Relaxed structures: TiNiCu

One point defect at a time was put into TiNiCu: Ni vacancy; Cu vacancy; Ti-on-Cu antisite. The perfect cell has 27 atoms. Its lattice was held, and the atoms relaxed.

TiNiCu (I4mm), relaxed in PBE (Quantum ESPRESSO):
{"group": "I4mm", "cell": {"a": 3.135, "c": 7.932}, "sites": [["Cu", "2a", 0, 0, 0.6689], ["Ni", "2a", 0, 0, 0.3371], ["Ti", "2a", 0, 0, 0.994]]}

A neutral Ni vacancy in TiNiCu (I4mm), 27-atom cell, relaxed in PBE (Quantum ESPRESSO):
{"group": "I4mm", "cell": {"a": 9.404, "c": 7.932}, "sites": [["Cu", "2a", 0, 0, 0.9978], ["Cu", "8c", 0.1658, 0.1658, 0.4977], ["Cu", "8d", 0, 0.3322, 0.9977], ["Ni", "8c", 0.1666, 0.1666, 0.8288], ["Ni", "8d", 0, 0.3326, 0.3296], ["Ti", "2a", 0, 0, 0.6718], ["Ti", "8c", 0.1648, 0.1648, 0.1759], ["Ti", "8d", 0, 0.3328, 0.6706]]}

A neutral Cu vacancy in TiNiCu (I4mm), 27-atom cell, relaxed in PBE (Quantum ESPRESSO):
{"group": "I4mm", "cell": {"a": 9.404, "c": 7.932}, "sites": [["Cu", "8c", 0.1527, 0.1527, 0.8376], ["Cu", "8d", 0, 0.3372, 0.3267], ["Ni", "2a", 0, 0, 0.6477], ["Ni", "8c", 0.184, 0.184, 0.1646], ["Ni", "8d", 0, 0.3301, 0.6576], ["Ti", "2a", 0, 0, 0.076], ["Ti", "8c", 0.1625, 0.1625, 0.4942], ["Ti", "8d", 0, 0.3319, 0.0055]]}

A neutral Ti-on-Cu antisite in TiNiCu (I4mm), 27-atom cell, relaxed in PBE (Quantum ESPRESSO):
{"group": "I4mm", "cell": {"a": 9.404, "c": 7.932}, "sites": [["Cu", "8c", 0.1717, 0.1717, 0.8321], ["Cu", "8d", 0, 0.327, 0.3335], ["Ni", "2a", 0, 0, 0.6699], ["Ni", "8c", 0.1676, 0.1676, 0.1583], ["Ni", "8d", 0, 0.3366, 0.6675], ["Ti", "2a", 0, 0, 0.3079], ["Ti", "2a", 0, 0, 0.9799], ["Ti", "8c", 0.1645, 0.1645, 0.5117], ["Ti", "8d", 0, 0.3346, 0.0075]]}
